Relaxed structures: Hf2AlN

One point defect at a time was put into Hf2AlN: Al-on-Hf antisite; N interstitial. The perfect cell has 32 atoms. Its lattice was held, and the atoms relaxed.

A neutral Al-on-Hf antisite in Hf2AlN (P63/mmc), 32-atom cell, relaxed in r2SCAN:
{"group": "P3m1", "cell": {"a": 6.36, "c": 14.279}, "sites": [["Al", "1a", 0, 0, 0.2502], ["Al", "1a", 0, 0, 0.587], ["Al", "1c", "2/3", "1/3", 0.7482], ["Al", "3d", 0.1583, 0.3166, 0.7484], ["Al", "3d", 0.5004, 0.0007, 0.2505], ["Hf", "1a", 0, 0, 0.911], ["Hf", "1c", "2/3", "1/3", 0.089], ["Hf", "1c", "2/3", "1/3", 0.4117], ["Hf", "3d", 0.0001, 0.5, 0.9081], ["Hf", "3d", 0.1669, 0.3338, 0.4114], ["Hf", "3d", 0.167, 0.334, 0.0892], ["Hf", "3d", 0.5002, 0.0004, 0.5893], ["N", "1b", "1/3", "2/3", 0.5017], ["N", "1b", "1/3", "2/3", 0.9993], ["N", "3d", 0.3224, 0.1612, 0.5045], ["N", "3d", 0.3347, 0.1674, 0.9991]]}

A neutral Al-on-Hf antisite in Hf2AlN (P63/mmc), 32-atom cell, relaxed in PBEsol:
{"group": "P3m1", "cell": {"a": 6.334, "c": 14.198}, "sites": [["Al", "1a", 0, 0, 0.2503], ["Al", "1a", 0, 0, 0.5877], ["Al", "1c", "2/3", "1/3", 0.7482], ["Al", "3d", 0.1604, 0.3208, 0.7487], ["Al", "3d", 0.5004, 0.0009, 0.2506], ["Hf", "1a", 0, 0, 0.9113], ["Hf", "1c", "2/3", "1/3", 0.0885], ["Hf", "1c", "2/3", "1/3", 0.4125], ["Hf", "3d", 0.1669, 0.3337, 0.412], ["Hf", "3d", 0.1669, 0.3338, 0.0886], ["Hf", "3d", 0.5, 0.0001, 0.9091], ["Hf", "3d", 0.5001, 0.0003, 0.5882], ["N", "1b", "1/3", "2/3", 0.5011], ["N", "1b", "1/3", "2/3", 0.9995], ["N", "3d", 0.3231, 0.1616, 0.504], ["N", "3d", 0.3344, 0.1672, 0.9992]]}

A neutral N interstitial in Hf2AlN (P63/mmc), 32-atom cell, relaxed in r2SCAN:
{"group": "P3m1", "cell": {"a": 6.36, "c": 14.279}, "sites": [["Al", "1a", 0, 0, 0.2494], ["Al", "1c", "2/3", "1/3", 0.7521], ["Al", "3d", 0.1733, 0.3467, 0.7493], ["Al", "3d", 0.5004, 0.0008, 0.2499], ["Hf", "1a", 0, 0, 0.5891], ["Hf", "1a", 0, 0, 0.9095], ["Hf", "1c", "2/3", "1/3", 0.0897], ["Hf", "1c", "2/3", "1/3", 0.4106], ["Hf", "3d", 0.0002, 0.5001, 0.9132], ["Hf", "3d", 0.0076, 0.5038, 0.5884], ["Hf", "3d", 0.1655, 0.331, 0.4085], ["Hf", "3d", 0.1665, 0.3329, 0.0905], ["N", "1b", "1/3", "2/3", 0.0018], ["N", "1b", "1/3", "2/3", 0.4911], ["N", "1b", "1/3", "2/3", 0.6789], ["N", "3d", 0.3313, 0.1657, 0.0007], ["N", "3d", 0.3345, 0.1673, 0.4986]]}

A neutral N interstitial in Hf2AlN (P63/mmc), 32-atom cell, relaxed in PBEsol:
{"group": "P3m1", "cell": {"a": 6.334, "c": 14.198}, "sites": [["Al", "1a", 0, 0, 0.2494], ["Al", "1c", "2/3", "1/3", 0.7519], ["Al", "3d", 0.1716, 0.3431, 0.7492], ["Al", "3d", 0.5004, 0.0008, 0.25], ["Hf", "1a", 0, 0, 0.5881], ["Hf", "1a", 0, 0, 0.9101], ["Hf", "1c", "2/3", "1/3", 0.0894], ["Hf", "1c", "2/3", "1/3", 0.4111], ["Hf", "3d", 0.0076, 0.5038, 0.5878], ["Hf", "3d", 0.1654, 0.3308, 0.4091], ["Hf", "3d", 0.1665, 0.333, 0.09], ["Hf", "3d", 0.5001, 0.0001, 0.9135], ["N", "1b", "1/3", "2/3", 0.0017], ["N", "1b", "1/3", "2/3", 0.491], ["N", "1b", "1/3", "2/3", 0.679], ["N", "3d", 0.3315, 0.1657, 0.0007], ["N", "3d", 0.3343, 0.1671, 0.4988]]}
